Magnetic moments of KVF5 (Pmc21)

The starting structure is that of RbCrF5 (Pmc21), with Cr replaced by V, and Rb replaced by K.

Method
VASP relaxed the atoms and the lattice in PBE+U, with PBE PAW potentials (F, K_sv, V_pv), a 520 eV cutoff, Gaussian smearing of 0.05 eV, U = 3.25 eV on V d and 4×3×2 k-points along the computed cell's own vectors. r2SCAN was run once at that geometry, with no U, from the same starting spins. The spins are collinear and spin–orbit coupling is left out, so no moment has an orbital part. An atom's moment is the part within a sphere round it, so the atoms' moments needn't add up to the cell's. In a test, such moments on V to Ni lay typically 0.2 to 0.4 μB from measured ordered moments. In a test, a search of spin orders like the one below ended with antiparallel spins for three in four known antiferromagnets, and with parallel ones for seven in eight ferromagnets.

Computing times, on virtual CPUs of a shared Intel Xeon server
Method | k-points | Work | Runs | Total CPU time
PBE+U (VASP) | 4×3×2 | 1 cell of 28 atoms, relaxed | 6 | 7.3 h
r2SCAN (VASP) | 4×3×2 | 1 cell of 28 atoms, fixed geometry | 1 | 2.5 h
A total includes any relaxation, mostly from another method's geometry, and further runs for band edges, spin states, other properties or references, whose cells and meshes can differ.

The PBE+U formation energy is against the pure elements, each relaxed by the same method but with no U on V. It includes the fitted corrections of Wang et al. (2021) that the Materials Project uses: −0.462 eV for each F and −1.700 eV for each V. In a test on known compounds, such values lay typically 0.05 eV per atom from measured enthalpies, and over 0.18 in one case of ten. It doesn't show whether the crystal is stable against other compounds.

Structure
The crystal is orthorhombic (Pmc21). Its 28-atom cell in extended XYZ format, in Å:
28
Lattice="5.7293 0 0 0 7.6911 0 0 0 10.1032" pbc="T T T"
F 1.544 4.081 9.422
F 4.283 5.367 2.285
F 1.306 0.408 2.464
F 4.283 2.324 7.336
F 2.865 1.71 9.5
F 4.423 7.283 7.515
F 2.865 4.487 7.185
F 1.306 7.283 7.515
F 0 6.651 0.611
F 4.423 0.408 2.464
F 2.865 3.205 2.133
F 4.185 3.61 4.371
F 1.446 5.367 2.285
F 0 6.439 4.185
F 0 1.04 5.662
F 1.446 2.324 7.336
F 0 1.252 9.237
F 1.544 3.61 4.371
F 2.865 5.981 4.448
F 4.185 4.081 9.422
K 2.865 6.637 9.784
K 2.865 1.054 4.732
K 0 2.87 1.349
K 0 4.821 6.401
V 0 6.792 2.419
V 2.865 4.493 3.423
V 2.865 3.198 8.475
V 0 0.899 7.47

Spin moments in μB, in the same order of atoms:
PBE+U: 0.01 0.00 0.01 0.00 −0.03 −0.01 −0.03 −0.01 −0.03 0.01 0.03 −0.01 0.00 −0.03 0.03 0.00 0.03 −0.01 0.03 0.01 0.00 0.00 0.00 0.00 0.99 −0.98 0.98 −0.99
r2SCAN: 0.02 0.00 0.02 0.00 −0.04 −0.02 −0.03 −0.02 −0.03 0.02 0.03 −0.02 0.00 −0.03 0.03 0.00 0.03 −0.02 0.04 0.02 0.00 0.00 0.00 0.00 0.96 −0.96 0.96 −0.96

Results
Net spin moment of the 28-atom cell: PBE+U gives 0.00 μB, r2SCAN gives 0.00 μB
Formation energy: PBE+U gives −3.155 eV/atom
Volume: PBE+U gives 15.90 Å³ per atom

In PBE+U the state given has antiparallel spins that cancel, and a gap at the computed k-points. Its spins started with sizes of 3 μB on V. The crystal was first relaxed from a start with parallel spins, and two other patterns of signs were then tried at that geometry. The lower lay 3 meV per atom of V below the first state, so it was relaxed in its turn and is the one given. The first had parallel spins, with a net moment of 4.00 μB for this cell. So small a difference leaves the true order open. The relaxation kept the symmetry of the atoms and their starting spins. Any distortions of under 0.02 Å were then averaged out.